Computed properties of Ir2CuAl6 (P-3m1)

Ir2CuAl6 was built from Pt2CuAl6 (P-3m1; itself made from PtAl2 by substitution) by replacing Pt by Ir.

Method
r2SCAN: meta-GGA DFT (our DFT code), gave the structure
PBEsol: plane-wave DFT (our DFT code), relaxed for itself

Computing times, on virtual CPUs of a shared Intel Xeon server
Method | k-points | One run
r2SCAN (our DFT code) | 9×9×3 | 44 s on 1 CPU
PBEsol (our DFT code) | 9×9×3 | 38 s on 1 CPU
TM (VASP) | 9×9×3 | not given
r2SCAN+SOC (our DFT code) | 9×9×3 | 1.7 min on 1 CPU
HSE06 (our DFT code) | 9×9×3 | 73 s on 4 CPUs
One run is the wall time to compute the 9-atom cell from scratch, at fixed geometry with those k-points, plus any analysis of its bands, orbitals and charges, which differs between methods.

The resistivity is only the part that phonons cause in a perfect, ordered crystal, by the Boltzmann equation with harmonic phonons and no thermal expansion. In tests, half of 74 compounds measured 1.1 to 2 times r2SCAN's value, or 1.2 to 2.1 times PBEsol's, in part from their defects. A quarter measured more, carbides often several times as much, and a few about a third less than was computed. Spin-orbit coupling is left out, and can matter with Ir: in tests with Ta, W, Re, Ir and Pt, leaving it out put the resistivity 4 to 36% low. The mean over directions is the inverse of the mean conductivity, and is near a polycrystal's value.

Structure
The crystal is trigonal (P-3m1). Its primitive cell in POSCAR format:
Ir2CuAl6
1.0
4.1014 0 0
-2.0507 3.552 0
0 0 10.18
Al Cu Ir
6 1 2
Direct
0.3333 0.6667 0.58
0.6667 0.3333 0.42
0 0 0.2497
0.3333 0.6667 0.0817
0.6667 0.3333 0.9183
0 0 0.7503
0 0 0
0.6667 0.3333 0.6704
0.3333 0.6667 0.3296

Properties
Property | Method and value
Formation energy (eV/atom) | r2SCAN gives −0.585, PBEsol gives −0.499
Volume per atom (Å³) | r2SCAN gives 16.48, PBEsol gives 16.42
Resistivity from phonons at 300 K (mean over directions), in μΩ cm | r2SCAN gives 14.30, PBEsol gives 13.59
Bulk modulus (GPa) | PBEsol gives 126

It has no band gap in r2SCAN, and the states at the Fermi level are mainly Al p and Ir d. It has none in HSE06 either.

Stability
At 0 K, r2SCAN finds no imaginary vibration in a supercell of 288 atoms.